Relaxed structures: MgIn2Sb

In MgIn2Sb, a fraction x of the Sb atoms was replaced by As. Every composition used one cell of 16 atoms with 4 of these sites, and the atoms and the lattice relaxed.

MgIn2As (Cm), relaxed in PBEsol (VASP):
{"group": "Cm", "cell": {"a": 9.119, "b": 3.85, "c": 5.81, "beta": 110.04}, "sites": [["As", "2a", 0.1378, 0.5, 0.7287], ["In", "2a", 0.0961, 0, 0.36], ["In", "2a", 0.3249, 0, 0.128], ["Mg", "2a", 0.4412, 0.5, 0.7833]]}
